Relaxed structures: Hf12ZrAl3

One point defect at a time was put into Hf12ZrAl3: Hf vacancy (site 1 of 5); Al-on-Hf antisite (site 2 of 5). The perfect cell has 32 atoms. Its lattice was held, and the atoms relaxed.

A neutral Hf vacancy (site 1 of 5) in Hf12ZrAl3 (P4/mmm), 32-atom cell, relaxed in r2SCAN:
{"group": "I4/mmm", "cell": {"a": 6.171, "c": 35.007}, "sites": [["Al", "4d", 0, 0.5, 0.25], ["Al", "8g", 0, 0.5, 0.1263], ["Hf", "2b", 0, 0, 0.5], ["Hf", "4e", 0, 0, 0.1279], ["Hf", "4e", 0, 0, 0.2499], ["Hf", "4e", 0, 0, 0.3731], ["Hf", "16m", 0.2499, 0.2499, 0.1888], ["Hf", "16m", 0.2499, 0.2499, 0.4348], ["Zr", "4c", 0, 0.5, 0]]}

A neutral Hf vacancy (site 1 of 5) in Hf12ZrAl3 (P4/mmm), 32-atom cell, relaxed in PBEsol:
{"group": "I4/mmm", "cell": {"a": 6.099, "c": 34.784}, "sites": [["Al", "4d", 0, 0.5, 0.25], ["Al", "8g", 0, 0.5, 0.1261], ["Hf", "2b", 0, 0, 0.5], ["Hf", "4e", 0, 0, 0.1272], ["Hf", "4e", 0, 0, 0.2499], ["Hf", "4e", 0, 0, 0.3735], ["Hf", "16m", 0.2497, 0.2497, 0.0646], ["Hf", "16m", 0.25, 0.25, 0.3114], ["Zr", "4c", 0, 0.5, 0]]}

A neutral Al-on-Hf antisite (site 2 of 5) in Hf12ZrAl3 (P4/mmm), 32-atom cell, relaxed in r2SCAN:
{"group": "I4/mmm", "cell": {"a": 6.171, "c": 35.007}, "sites": [["Al", "2a", 0, 0, 0], ["Al", "4c", 0, 0.5, 0], ["Al", "8g", 0, 0.5, 0.1213], ["Hf", "2b", 0, 0, 0.5], ["Hf", "4e", 0, 0, 0.1216], ["Hf", "4e", 0, 0, 0.2483], ["Hf", "4e", 0, 0, 0.3812], ["Hf", "16m", 0.2467, 0.2467, 0.0588], ["Hf", "16m", 0.2491, 0.2491, 0.3161], ["Zr", "4d", 0, 0.5, 0.25]]}

A neutral Al-on-Hf antisite (site 2 of 5) in Hf12ZrAl3 (P4/mmm), 32-atom cell, relaxed in PBEsol:
{"group": "I4/mmm", "cell": {"a": 6.099, "c": 34.784}, "sites": [["Al", "2a", 0, 0, 0], ["Al", "4c", 0, 0.5, 0], ["Al", "8g", 0, 0.5, 0.1217], ["Hf", "2b", 0, 0, 0.5], ["Hf", "4e", 0, 0, 0.122], ["Hf", "4e", 0, 0, 0.2486], ["Hf", "4e", 0, 0, 0.3805], ["Hf", "16m", 0.247, 0.247, 0.0591], ["Hf", "16m", 0.2489, 0.2489, 0.3158], ["Zr", "4d", 0, 0.5, 0.25]]}
